Relaxed structures: Cd4Te3Se

One point defect at a time was put into Cd4Te3Se: Cd vacancy; Cd-on-Te antisite; Cd interstitial. The perfect cell has 32 atoms. Its lattice was held, and the atoms relaxed.

A neutral Cd vacancy in Cd4Te3Se (P-43m), 32-atom cell, relaxed in PBEsol (VASP):
{"group": "R3m", "cell": {"a": 18.084, "c": 11.074}, "sites": [["Cd", "9b", 0.0773, 0.1547, 0.171], ["Cd", "9b", 0.1671, 0.3343, 0.8249], ["Cd", "9b", 0.1734, 0.0867, 0.8269], ["Cd", "18c", 0.0026, 0.2448, 0.5072], ["Se", "3a", 0, 0, 0.2626], ["Se", "9b", 0.0005, 0.5002, 0.2487], ["Te", "9b", 0.0831, 0.1662, 0.916], ["Te", "9b", 0.1458, 0.0729, 0.5775], ["Te", "18c", 0.0023, 0.2513, 0.2513]]}

A neutral Cd interstitial in Cd4Te3Se (P-43m), 32-atom cell, spin-polarized, relaxed in PBEsol (VASP):
{"group": "I-43m", "cell": {"a": 12.787}, "sites": [["Cd", "2a", 0, 0, 0], ["Cd", "8c", 0.1358, 0.1358, 0.1358], ["Cd", "24g", 0.1276, 0.3712, 0.3712], ["Se", "8c", 0.2457, 0.2457, 0.7543], ["Te", "12d", 0, 0.25, 0.5], ["Te", "12e", 0, 0, 0.2523]]}
